Relaxed structures: Y5Ir4In

One point defect at a time was put into Y5Ir4In: Y vacancy (4-fold site); Ir vacancy (8-fold site); Ir vacancy (13-fold site). The perfect cell has 40 atoms. Its lattice was held, and the atoms relaxed.

Y5Ir4In (P4/mmm), relaxed in PBEsol:
{"group": "P4/mmm", "cell": {"a": 3.339, "c": 18.573}, "sites": [["In", "1d", 0.5, 0.5, 0.5], ["Ir", "2h", 0.5, 0.5, 0.0937], ["Ir", "2h", 0.5, 0.5, 0.2828], ["Y", "1a", 0, 0, 0], ["Y", "2g", 0, 0, 0.1874], ["Y", "2g", 0, 0, 0.3731]]}

A neutral Y vacancy (4-fold site) in Y5Ir4In (P4/mmm), 40-atom cell, relaxed in r2SCAN:
{"group": "I4mm", "cell": {"a": 6.709, "c": 37.838}, "sites": [["In", "8c", 0.2398, 0.2398, 0.2483], ["Ir", "8c", 0.2425, 0.2425, 0.6409], ["Ir", "8c", 0.2468, 0.2468, 0.0474], ["Ir", "8c", 0.2489, 0.2489, 0.8583], ["Ir", "8c", 0.2496, 0.2496, 0.4534], ["Y", "2a", 0, 0, 0.0011], ["Y", "2a", 0, 0, 0.0986], ["Y", "2a", 0, 0, 0.3137], ["Y", "2a", 0, 0, 0.4067], ["Y", "2a", 0, 0, 0.501], ["Y", "2a", 0, 0, 0.5942], ["Y", "2a", 0, 0, 0.6871], ["Y", "2a", 0, 0, 0.8133], ["Y", "2a", 0, 0, 0.9068], ["Y", "4b", 0, 0.5, 0.0006], ["Y", "4b", 0, 0.5, 0.094], ["Y", "4b", 0, 0.5, 0.1857], ["Y", "4b", 0, 0.5, 0.3128], ["Y", "4b", 0, 0.5, 0.4065]]}

A neutral Y vacancy (4-fold site) in Y5Ir4In (P4/mmm), 40-atom cell, relaxed in PBEsol:
{"group": "I4mm", "cell": {"a": 6.677, "c": 37.147}, "sites": [["In", "8c", 0.2377, 0.2377, 0.2481], ["Ir", "8c", 0.2419, 0.2419, 0.6416], ["Ir", "8c", 0.2465, 0.2465, 0.0477], ["Ir", "8c", 0.2482, 0.2482, 0.8578], ["Ir", "8c", 0.2495, 0.2495, 0.4532], ["Y", "2a", 0, 0, 0.0011], ["Y", "2a", 0, 0, 0.0994], ["Y", "2a", 0, 0, 0.3135], ["Y", "2a", 0, 0, 0.4062], ["Y", "2a", 0, 0, 0.5009], ["Y", "2a", 0, 0, 0.5944], ["Y", "2a", 0, 0, 0.6883], ["Y", "2a", 0, 0, 0.8121], ["Y", "2a", 0, 0, 0.9063], ["Y", "4b", 0, 0.5, 0.0005], ["Y", "4b", 0, 0.5, 0.0945], ["Y", "4b", 0, 0.5, 0.1864], ["Y", "4b", 0, 0.5, 0.3121], ["Y", "4b", 0, 0.5, 0.406]]}

A neutral Ir vacancy (8-fold site) in Y5Ir4In (P4/mmm), 40-atom cell, relaxed in r2SCAN:
{"group": "I4mm", "cell": {"a": 6.709, "c": 37.838}, "sites": [["In", "2a", 0, 0, 0.0005], ["In", "2a", 0, 0, 0.4987], ["In", "4b", 0, 0.5, 0.4999], ["Ir", "2a", 0, 0, 0.1087], ["Ir", "2a", 0, 0, 0.2037], ["Ir", "2a", 0, 0, 0.3913], ["Ir", "2a", 0, 0, 0.6091], ["Ir", "2a", 0, 0, 0.7044], ["Ir", "2a", 0, 0, 0.797], ["Ir", "2a", 0, 0, 0.8895], ["Ir", "4b", 0, 0.5, 0.1089], ["Ir", "4b", 0, 0.5, 0.2038], ["Ir", "4b", 0, 0.5, 0.2969], ["Ir", "4b", 0, 0.5, 0.3907], ["Y", "8c", 0.2479, 0.2479, 0.9362], ["Y", "8c", 0.2491, 0.2491, 0.5636], ["Y", "8c", 0.2493, 0.2493, 0.3433], ["Y", "8c", 0.2496, 0.2496, 0.2502], ["Y", "8c", 0.2498, 0.2498, 0.6567]]}

A neutral Ir vacancy (8-fold site) in Y5Ir4In (P4/mmm), 40-atom cell, relaxed in PBEsol:
{"group": "I4mm", "cell": {"a": 6.677, "c": 37.147}, "sites": [["In", "2a", 0, 0, 0.0006], ["In", "2a", 0, 0, 0.4986], ["In", "4b", 0, 0.5, 0.4999], ["Ir", "2a", 0, 0, 0.1084], ["Ir", "2a", 0, 0, 0.2033], ["Ir", "2a", 0, 0, 0.392], ["Ir", "2a", 0, 0, 0.6089], ["Ir", "2a", 0, 0, 0.7045], ["Ir", "2a", 0, 0, 0.7971], ["Ir", "2a", 0, 0, 0.8894], ["Ir", "4b", 0, 0.5, 0.1086], ["Ir", "4b", 0, 0.5, 0.2037], ["Ir", "4b", 0, 0.5, 0.297], ["Ir", "4b", 0, 0.5, 0.3911], ["Y", "8c", 0.2478, 0.2478, 0.9364], ["Y", "8c", 0.249, 0.249, 0.3436], ["Y", "8c", 0.2491, 0.2491, 0.5633], ["Y", "8c", 0.2492, 0.2492, 0.2502], ["Y", "8c", 0.2497, 0.2497, 0.6565]]}

A neutral Ir vacancy (13-fold site) in Y5Ir4In (P4/mmm), 40-atom cell, relaxed in r2SCAN:
{"group": "I4mm", "cell": {"a": 6.709, "c": 37.838}, "sites": [["In", "2a", 0, 0, 0.4976], ["In", "2a", 0, 0, 0.9997], ["In", "4b", 0, 0.5, 0.4995], ["Ir", "2a", 0, 0, 0.1083], ["Ir", "2a", 0, 0, 0.2036], ["Ir", "2a", 0, 0, 0.2973], ["Ir", "2a", 0, 0, 0.6089], ["Ir", "2a", 0, 0, 0.7033], ["Ir", "2a", 0, 0, 0.7981], ["Ir", "2a", 0, 0, 0.8912], ["Ir", "4b", 0, 0.5, 0.1085], ["Ir", "4b", 0, 0.5, 0.2033], ["Ir", "4b", 0, 0.5, 0.2975], ["Ir", "4b", 0, 0.5, 0.3916], ["Y", "8c", 0.2471, 0.2471, 0.9364], ["Y", "8c", 0.2489, 0.2489, 0.5634], ["Y", "8c", 0.2492, 0.2492, 0.3437], ["Y", "8c", 0.2495, 0.2495, 0.7502], ["Y", "8c", 0.2497, 0.2497, 0.1565]]}

A neutral Ir vacancy (13-fold site) in Y5Ir4In (P4/mmm), 40-atom cell, relaxed in PBEsol:
{"group": "I4mm", "cell": {"a": 6.677, "c": 37.147}, "sites": [["In", "2a", 0, 0, 0.4976], ["In", "2a", 0, 0, 0.9998], ["In", "4b", 0, 0.5, 0.4995], ["Ir", "2a", 0, 0, 0.1081], ["Ir", "2a", 0, 0, 0.2035], ["Ir", "2a", 0, 0, 0.2971], ["Ir", "2a", 0, 0, 0.6089], ["Ir", "2a", 0, 0, 0.7032], ["Ir", "2a", 0, 0, 0.7983], ["Ir", "2a", 0, 0, 0.8913], ["Ir", "4b", 0, 0.5, 0.1083], ["Ir", "4b", 0, 0.5, 0.2033], ["Ir", "4b", 0, 0.5, 0.2975], ["Ir", "4b", 0, 0.5, 0.3918], ["Y", "8c", 0.2472, 0.2472, 0.9366], ["Y", "8c", 0.2488, 0.2488, 0.5631], ["Y", "8c", 0.2489, 0.2489, 0.344], ["Y", "8c", 0.2495, 0.2495, 0.7503], ["Y", "8c", 0.2497, 0.2497, 0.1563]]}
